Relaxed structures: TaNi6Sn

Biaxial strain was applied to TaNi6Sn in the (110) plane. Positive strain is tensile. The atoms and the rest of the lattice relaxed, so that the only stress is the imposed one.

TaNi6Sn (P4/mmm), -2% biaxial strain in the (110) plane, relaxed in r2SCAN:
{"group": "Cmmm", "cell": {"a": 5.08, "b": 5.273, "c": 7.167}, "sites": [["Ni", "2b", 0, 0.5, 0], ["Ni", "2c", 0, 0.5, 0.5], ["Ni", "8m", 0.25, 0.25, 0.242], ["Sn", "2d", 0, 0, 0.5], ["Ta", "2a", 0, 0, 0]]}

TaNi6Sn (P4/mmm), -2% biaxial strain in the (110) plane, relaxed in PBEsol:
{"group": "Cmmm", "cell": {"a": 5.063, "b": 5.255, "c": 7.151}, "sites": [["Ni", "2b", 0, 0.5, 0], ["Ni", "2c", 0, 0.5, 0.5], ["Ni", "8m", 0.25, 0.25, 0.242], ["Sn", "2d", 0, 0, 0.5], ["Ta", "2a", 0, 0, 0]]}

TaNi6Sn (P4/mmm), -1% biaxial strain in the (110) plane, relaxed in r2SCAN:
{"group": "Cmmm", "cell": {"a": 5.132, "b": 5.225, "c": 7.24}, "sites": [["Ni", "2b", 0, 0.5, 0], ["Ni", "2c", 0, 0.5, 0.5], ["Ni", "8m", 0.25, 0.25, 0.2415], ["Sn", "2d", 0, 0, 0.5], ["Ta", "2a", 0, 0, 0]]}

TaNi6Sn (P4/mmm), -1% biaxial strain in the (110) plane, relaxed in PBEsol:
{"group": "Cmmm", "cell": {"a": 5.115, "b": 5.208, "c": 7.224}, "sites": [["Ni", "2b", 0, 0.5, 0], ["Ni", "2c", 0, 0.5, 0.5], ["Ni", "8m", 0.25, 0.25, 0.2416], ["Sn", "2d", 0, 0, 0.5], ["Ta", "2a", 0, 0, 0]]}

TaNi6Sn (P4/mmm), +1% biaxial strain in the (110) plane, relaxed in r2SCAN:
{"group": "Cmmm", "cell": {"a": 5.147, "b": 5.235, "c": 7.386}, "sites": [["Ni", "2b", 0, 0.5, 0], ["Ni", "2c", 0, 0.5, 0.5], ["Ni", "8m", 0.25, 0.25, 0.2404], ["Sn", "2d", 0, 0, 0.5], ["Ta", "2a", 0, 0, 0]]}

TaNi6Sn (P4/mmm), +1% biaxial strain in the (110) plane, relaxed in PBEsol:
{"group": "Cmmm", "cell": {"a": 5.13, "b": 5.218, "c": 7.37}, "sites": [["Ni", "2b", 0, 0.5, 0], ["Ni", "2c", 0, 0.5, 0.5], ["Ni", "8m", 0.25, 0.25, 0.2405], ["Sn", "2d", 0, 0, 0.5], ["Ta", "2a", 0, 0, 0]]}

TaNi6Sn (P4/mmm), +2% biaxial strain in the (110) plane, relaxed in r2SCAN:
{"group": "Cmmm", "cell": {"a": 5.114, "b": 5.287, "c": 7.46}, "sites": [["Ni", "2b", 0, 0.5, 0], ["Ni", "2c", 0, 0.5, 0.5], ["Ni", "8m", 0.25, 0.25, 0.2398], ["Sn", "2d", 0, 0, 0.5], ["Ta", "2a", 0, 0, 0]]}

TaNi6Sn (P4/mmm), +2% biaxial strain in the (110) plane, relaxed in PBEsol:
{"group": "Cmmm", "cell": {"a": 5.098, "b": 5.27, "c": 7.443}, "sites": [["Ni", "2b", 0, 0.5, 0], ["Ni", "2c", 0, 0.5, 0.5], ["Ni", "8m", 0.25, 0.25, 0.2398], ["Sn", "2d", 0, 0, 0.5], ["Ta", "2a", 0, 0, 0]]}

TaNi6Sn (P4/mmm), +2% biaxial strain in the (110) plane, relaxed in r2SCAN+rVV10:
{"group": "Cmmm", "cell": {"a": 5.097, "b": 5.269, "c": 7.434}, "sites": [["Ni", "2b", 0, 0.5, 0], ["Ni", "2c", 0, 0.5, 0.5], ["Ni", "8m", 0.25, 0.25, 0.2402], ["Sn", "2d", 0, 0, 0.5], ["Ta", "2a", 0, 0, 0]]}

TaNi6Sn (P4/mmm), +2% biaxial strain in the (110) plane, relaxed in HISS:
{"group": "Cmmm", "cell": {"a": 5.083, "b": 5.256, "c": 7.405}, "sites": [["Ni", "2b", 0, 0.5, 0], ["Ni", "2c", 0, 0.5, 0.5], ["Ni", "8m", 0.25, 0.25, 0.2389], ["Sn", "2d", 0, 0, 0.5], ["Ta", "2a", 0, 0, 0]]}

TaNi6Sn (P4/mmm), +2% biaxial strain in the (110) plane, relaxed in HSE06:
{"group": "Cmmm", "cell": {"a": 5.109, "b": 5.283, "c": 7.446}, "sites": [["Ni", "2b", 0, 0.5, 0], ["Ni", "2c", 0, 0.5, 0.5], ["Ni", "8m", 0.25, 0.25, 0.2387], ["Sn", "2d", 0, 0, 0.5], ["Ta", "2a", 0, 0, 0]]}

TaNi6Sn (P4/mmm), +2% biaxial strain in the (110) plane, other dimensions held, relaxed in r2SCAN:
{"group": "Cmmm", "cell": {"a": 5.183, "b": 5.287, "c": 7.46}, "sites": [["Ni", "2b", 0, 0.5, 0], ["Ni", "2c", 0, 0.5, 0.5], ["Ni", "8m", 0.25, 0.25, 0.2393], ["Sn", "2d", 0, 0, 0.5], ["Ta", "2a", 0, 0, 0]]}

TaNi6Sn (P4/mmm), +2% biaxial strain in the (110) plane, other dimensions held, relaxed in PBEsol:
{"group": "Cmmm", "cell": {"a": 5.166, "b": 5.27, "c": 7.443}, "sites": [["Ni", "2b", 0, 0.5, 0], ["Ni", "2c", 0, 0.5, 0.5], ["Ni", "8m", 0.25, 0.25, 0.2394], ["Sn", "2d", 0, 0, 0.5], ["Ta", "2a", 0, 0, 0]]}
